Tetragonal Au5Ga3 from first principles

This crystal was built from Au5Al3 (P4/mmm) by replacing Al by Ga.

Method
Our DFT code relaxed the cell in r2SCAN, with our DFT code's soft PAW datasets, plane waves to 500 eV, Gaussian smearing of 0.1 eV. A copy was also relaxed with PBEsol (VASP) and the machine-learned potential MACE-MPA-0.

Computing times, on virtual CPUs of a shared AMD EPYC server
Method | k-points | One run
r2SCAN (our DFT code) | 12×12×4 | 92 s on 1 CPU
r2SCAN (VASP) | 12×12×4 | not given
PBEsol (VASP) | 12×12×4 | not given
r2SCAN-L (VASP) | 12×12×4 | not given
r2SCAN+SOC (our DFT code) | 12×12×4 | 3.9 min on 2 CPUs
HSE06 (our DFT code) | 10×10×3 | 96 s on 8 CPUs
MACE-MPA-0 | n/a | under 1 s on 1 CPU
One run is the wall time to compute the 8-atom cell from scratch, at fixed geometry with those k-points, plus any analysis of its bands, orbitals and charges, which differs between methods.

A machine-learned potential finds that this structure, once disturbed, distorts and gains at least 50 meV per atom. The density of states is a broadened average over interpolated bands, and can be 20% or more from the value at the Fermi level itself.

Structure
The crystal is tetragonal (P4/mmm). Its primitive cell in extended XYZ format, in Å:
8
Lattice="3.5218 0 0 0 3.5218 0 0 0 11.1861" pbc="T T T"
Ga 0 0 5.593
Ga 1.761 1.761 1.479
Ga 1.761 1.761 9.707
Au 0 0 0
Au 0 0 2.757
Au 0 0 8.429
Au 1.761 1.761 4.221
Au 1.761 1.761 6.965

Stability
At 0 K, MACE-MPA-0 finds a vibration that is very soft or unstable.

Properties
Formation energy (eV/atom): r2SCAN gives −0.084, PBEsol gives −0.140, MACE-MPA-0 gives −0.122
Volume per atom (Å³): r2SCAN gives 17.34, PBEsol gives 16.83, MACE-MPA-0 gives 17.97
Density of states at E_F (states/eV per atom): r2SCAN gives 0.30, PBEsol gives 0.30

It has no band gap in r2SCAN. It has none in HSE06 either.